Magnetic moments of K2NiAlF7 (Imma)

The starting structure is that of Na2NiAlF7 (Imma), with Na replaced by K.

VASP relaxed the atoms and the lattice in PBE+U, with PBE PAW potentials (F, Al, K_sv, Ni_pv), a 520 eV cutoff, Gaussian smearing of 0.05 eV, U = 6.2 eV on Ni d and 4×4×4 k-points along the computed cell's own vectors. r2SCAN was run once at that geometry, with no U, from the same starting spins. The spins are collinear and spin–orbit coupling is left out, so no moment has an orbital part. An atom's moment is the part within a sphere round it, so the atoms' moments needn't add up to the cell's. In a test, such moments on V to Ni lay typically 0.2 to 0.4 μB from measured ordered moments. In a test, a search of spin orders like the one below ended with antiparallel spins for three in four known antiferromagnets, and with parallel ones for seven in eight ferromagnets.

Computing times, on virtual CPUs of a shared server
Method | k-points | Work | Runs | Total CPU time
PBE+U (VASP) | 4×4×4 | 1 cell of 22 atoms, relaxed | 4 | 3 h
r2SCAN (VASP) | 4×4×4 | 1 cell of 22 atoms, fixed geometry | 1 | 85 min
A total includes any relaxation, mostly from another method's geometry, and further runs for band edges, spin states, other properties or references, whose cells and meshes can differ.

The PBE+U formation energy is against the pure elements, each relaxed by the same method but with no U on Ni. It includes the fitted corrections of Wang et al. (2021) that the Materials Project uses: −0.462 eV for each F and −2.541 eV for each Ni. In a test on known compounds, such values lay typically 0.05 eV per atom from measured enthalpies, and over 0.18 in one case of ten. It doesn't show whether the crystal is stable against other compounds.

The crystal is orthorhombic (Imma). Its 22-atom cell in fractional coordinates:
a, b, c = 7.526, 7.526, 7.526 Å; α, β, γ = 120.33°, 92.59°, 116.74°
F 0.536 0.2466 0.9333
F 0.1867 0.3973 0.4333
F 0.6059 0.8559 0.75
F 0.1168 0.6998 0.4169
F 0.536 0.6027 0.2894
F 0.2171 0.3002 0.9169
F 0.3941 0.1441 0.25
F 0.8832 0.3002 0.5831
F 0.7829 0.6998 0.0831
F 0.464 0.3973 0.7106
F 0.1867 0.7534 0.7894
F 0.464 0.7534 0.0667
F 0.8133 0.6027 0.5667
F 0.8133 0.2466 0.2106
Al 0.5 0.5 0
Al 0 0.5 0.5
K 0 0 0.5
K 0 0.5 0
K 0 0 0
K 0.5 0 0.5
Ni 0.5 0 0
Ni 0.5 0.5 0.5

Spin moments in μB, in the same order of atoms:
PBE+U: 0.02 −0.02 0.00 0.00 −0.02 0.00 0.00 0.00 0.00 −0.02 0.02 0.02 −0.02 0.02 0.00 0.00 0.00 0.00 0.00 0.00 1.85 −1.85
r2SCAN: 0.03 −0.03 0.00 0.00 −0.03 0.00 0.00 0.00 0.00 −0.03 0.03 0.03 −0.03 0.03 0.00 0.00 0.00 0.00 0.00 0.00 1.78 −1.78

Net spin moment of the 22-atom cell: PBE+U gives 0.00 μB, r2SCAN gives 0.00 μB
Formation energy: PBE+U gives −3.217 eV/atom
Volume: PBE+U gives 13.97 Å³ per atom

In PBE+U the state given has antiparallel spins that cancel, and a gap at the computed k-points. Its spins started with sizes of 3 μB on Ni. The crystal was first relaxed from a start with parallel spins, and one other pattern of signs was then tried at that geometry. That lay 4 meV per atom of Ni below the first state, so it was relaxed in its turn and is the one given. The first had parallel spins, with a net moment of 4.00 μB for this cell. So small a difference leaves the true order open. The relaxation kept the symmetry of the atoms and their starting spins. Any distortions of under 0.02 Å were then averaged out.